Relaxed structures: MgHfTi2C

One point defect at a time was put into MgHfTi2C: Ti vacancy; Hf vacancy. The perfect cell has 30 atoms. Its lattice was held, and the atoms relaxed.

MgHfTi2C (P4/mmm), relaxed in r2SCAN (VASP):
{"group": "P4/mmm", "cell": {"a": 4.279, "c": 4.473}, "sites": [["C", "1d", 0.5, 0.5, 0.5], ["Hf", "1c", 0.5, 0.5, 0], ["Mg", "1a", 0, 0, 0], ["Ti", "2e", 0, 0.5, 0.5]]}

MgHfTi2C (P4/mmm), relaxed in PBEsol (VASP):
{"group": "P4/mmm", "cell": {"a": 4.247, "c": 4.45}, "sites": [["C", "1d", 0.5, 0.5, 0.5], ["Hf", "1c", 0.5, 0.5, 0], ["Mg", "1a", 0, 0, 0], ["Ti", "2e", 0, 0.5, 0.5]]}

A neutral Ti vacancy in MgHfTi2C (P4/mmm), 30-atom cell, relaxed in r2SCAN (VASP):
{"group": "C2/m", "cell": {"a": 12.38, "b": 8.558, "c": 9.917, "beta": 110.71}, "sites": [["C", "2a", 0, 0, 0], ["C", "2b", 0, 0.5, 0], ["C", "4i", 0.1665, 0, 0.6652], ["C", "4i", 0.1726, 0.5, 0.6735], ["Hf", "4i", 0.0785, 0.5, 0.8272], ["Hf", "4i", 0.0818, 0, 0.8305], ["Hf", "4i", 0.2474, 0.5, 0.4983], ["Mg", "4e", 0.25, 0.25, 0], ["Mg", "8j", 0.0857, 0.2472, 0.3312], ["Ti", "2c", 0, 0, 0.5], ["Ti", "4g", 0, 0.2508, 0], ["Ti", "4i", 0.1656, 0, 0.1615], ["Ti", "4i", 0.1678, 0.5, 0.1663], ["Ti", "8j", 0.1644, 0.2506, 0.6634]]}

A neutral Ti vacancy in MgHfTi2C (P4/mmm), 30-atom cell, relaxed in PBEsol (VASP):
{"group": "C2/m", "cell": {"a": 12.303, "b": 8.494, "c": 9.862, "beta": 110.83}, "sites": [["C", "2a", 0, 0, 0], ["C", "2b", 0, 0.5, 0], ["C", "4i", 0.1665, 0, 0.6654], ["C", "4i", 0.1718, 0.5, 0.6724], ["Hf", "4i", 0.0791, 0.5, 0.8282], ["Hf", "4i", 0.0816, 0, 0.8304], ["Hf", "4i", 0.2482, 0.5, 0.4987], ["Mg", "4e", 0.25, 0.25, 0], ["Mg", "8j", 0.0856, 0.2478, 0.3314], ["Ti", "2c", 0, 0, 0.5], ["Ti", "4g", 0, 0.2508, 0], ["Ti", "4i", 0.166, 0, 0.1613], ["Ti", "4i", 0.168, 0.5, 0.1658], ["Ti", "8j", 0.1646, 0.2504, 0.6636]]}

A neutral Hf vacancy in MgHfTi2C (P4/mmm), 30-atom cell, relaxed in r2SCAN (VASP):
{"group": "C2/m", "cell": {"a": 12.38, "b": 8.558, "c": 9.917, "beta": 110.71}, "sites": [["C", "4i", 0.0834, 0, 0.3338], ["C", "4i", 0.0852, 0.5, 0.3309], ["C", "4i", 0.2498, 0, 0.0008], ["Hf", "2c", 0, 0, 0.5], ["Hf", "4i", 0.1649, 0, 0.1655], ["Hf", "4i", 0.1688, 0.5, 0.1653], ["Mg", "4g", 0, 0.2509, 0], ["Mg", "8j", 0.1601, 0.2605, 0.6616], ["Ti", "4e", 0.25, 0.25, 0], ["Ti", "4i", 0.0818, 0.5, 0.8317], ["Ti", "4i", 0.0831, 0, 0.8304], ["Ti", "4i", 0.2491, 0, 0.5013], ["Ti", "8j", 0.0867, 0.251, 0.3353]]}

A neutral Hf vacancy in MgHfTi2C (P4/mmm), 30-atom cell, relaxed in PBEsol (VASP):
{"group": "C2/m", "cell": {"a": 12.303, "b": 8.494, "c": 9.862, "beta": 110.83}, "sites": [["C", "4i", 0.0835, 0, 0.3335], ["C", "4i", 0.0841, 0.5, 0.3333], ["C", "4i", 0.2498, 0, 0], ["Hf", "2c", 0, 0, 0.5], ["Hf", "4i", 0.1649, 0, 0.1647], ["Hf", "4i", 0.1708, 0.5, 0.1688], ["Mg", "4g", 0, 0.2517, 0], ["Mg", "8j", 0.1573, 0.2644, 0.6597], ["Ti", "4e", 0.25, 0.25, 0], ["Ti", "4i", 0.0809, 0.5, 0.8348], ["Ti", "4i", 0.0828, 0, 0.8306], ["Ti", "4i", 0.2483, 0, 0.5016], ["Ti", "8j", 0.0879, 0.2507, 0.3344]]}
